Relaxed structures: TaWN2

The amount of Sb in TaWN2 was varied, by putting it in place of one W atom in cells of 32 and 16 atoms. In each cell the atoms and the lattice relaxed.

Sb substituting for W in TaWN2 (Pmm2), 12.5% Sb, relaxed in r2SCAN (VASP):
{"group": "Fmm2", "cell": {"a": 11.658, "b": 11.7, "c": 10.117}, "sites": [["N", "8d", 0.1228, 0, 0.7907], ["N", "8d", 0.1374, 0, 0.2993], ["N", "16e", 0.1245, 0.2495, 0.2917], ["N", "16e", 0.1248, 0.1254, 0.5425], ["N", "16e", 0.1371, 0.1312, 0.0402], ["Sb", "4a", 0, 0, 0.1213], ["Ta", "8c", 0, 0.1266, 0.377], ["Ta", "8c", 0, 0.1268, 0.8705], ["Ta", "16e", 0.2493, 0.126, 0.8757], ["W", "4a", 0, 0, 0.6232], ["W", "8b", 0.25, 0.25, 0.1225], ["W", "8c", 0, 0.2449, 0.6252], ["W", "8d", 0.2477, 0, 0.6257]]}

Sb substituting for W in TaWN2 (Pmm2), 12.5% Sb, relaxed in PBEsol (VASP):
{"group": "Fmm2", "cell": {"a": 11.586, "b": 11.647, "c": 10.07}, "sites": [["N", "8d", 0.1229, 0, 0.7906], ["N", "8d", 0.1368, 0, 0.2993], ["N", "16e", 0.1246, 0.2495, 0.2913], ["N", "16e", 0.125, 0.1252, 0.5426], ["N", "16e", 0.1366, 0.1316, 0.0402], ["Sb", "4a", 0, 0, 0.1217], ["Ta", "8c", 0, 0.1263, 0.3769], ["Ta", "8c", 0, 0.1268, 0.8709], ["Ta", "16e", 0.2493, 0.126, 0.8754], ["W", "4a", 0, 0, 0.6235], ["W", "8b", 0.25, 0.25, 0.1229], ["W", "8c", 0, 0.2449, 0.6251], ["W", "8d", 0.2479, 0, 0.6258]]}

Sb substituting for W in TaWN2 (Pmm2), 25% Sb, relaxed in r2SCAN (VASP):
{"group": "Fmm2", "cell": {"a": 5.886, "b": 11.818, "c": 10.159}, "sites": [["N", "8c", 0, 0.1213, 0.5427], ["N", "8c", 0, 0.1392, 0.0482], ["N", "16e", 0.2386, 0.1369, 0.2903], ["Sb", "4a", 0, 0, 0.8709], ["Ta", "8b", 0.25, 0.25, 0.1272], ["Ta", "8d", 0.2494, 0, 0.1213], ["W", "4a", 0, 0, 0.3741], ["W", "8c", 0, 0.2495, 0.8741]]}

Sb substituting for W in TaWN2 (Pmm2), 25% Sb, relaxed in PBEsol (VASP):
{"group": "Fmm2", "cell": {"a": 5.858, "b": 11.74, "c": 10.117}, "sites": [["N", "8c", 0, 0.1216, 0.5425], ["N", "8c", 0, 0.1384, 0.0481], ["N", "16e", 0.2376, 0.1366, 0.2902], ["Sb", "4a", 0, 0, 0.8714], ["Ta", "8b", 0.25, 0.25, 0.1268], ["Ta", "8d", 0.2491, 0, 0.1218], ["W", "4a", 0, 0, 0.3741], ["W", "8c", 0, 0.2492, 0.8743]]}
